Relaxed structures: C

One point defect at a time was put into pure C: C vacancy (site 1 of 2); F interstitial. The perfect cell has 48 atoms. Its lattice was held, and the atoms relaxed.

A neutral F interstitial in C (P63/mmc), 48-atom cell, spin-polarized, relaxed in rev-vdW-DF2 (VASP):
{"group": "R3", "cell": {"a": 8.541, "c": 19.839}, "sites": [["C", "3a", 0, 0, 0.2489], ["C", "3a", 0, 0, 0.5803], ["C", "3a", 0, 0, 0.9147], ["C", "9b", 0.0001, 0.3329, 0.0891], ["C", "9b", 0.0001, 0.1673, 0.0955], ["C", "9b", 0.0001, 0.1707, 0.9054], ["C", "9b", 0.0001, 0.8334, 0.7528], ["C", "9b", 0.0001, 0.1667, 0.7529], ["C", "9b", 0.0002, 0.6667, 0.5786], ["C", "9b", 0.0004, 0.6667, 0.7559], ["C", "9b", 0.0006, 0.4994, 0.2429], ["C", "9b", 0.0006, 0.1667, 0.2474], ["C", "9b", 0.1656, 0.8323, 0.2472], ["C", "9b", 0.1661, 0.3339, 0.9103], ["C", "9b", 0.1661, 0.6667, 0.762], ["C", "9b", 0.1667, 0.1666, 0.4202], ["C", "9b", 0.1667, 0.0007, 0.5794], ["C", "9b", 0.1667, 0.0002, 0.4202], ["F", "3a", 0, 0, 0.9925]]}
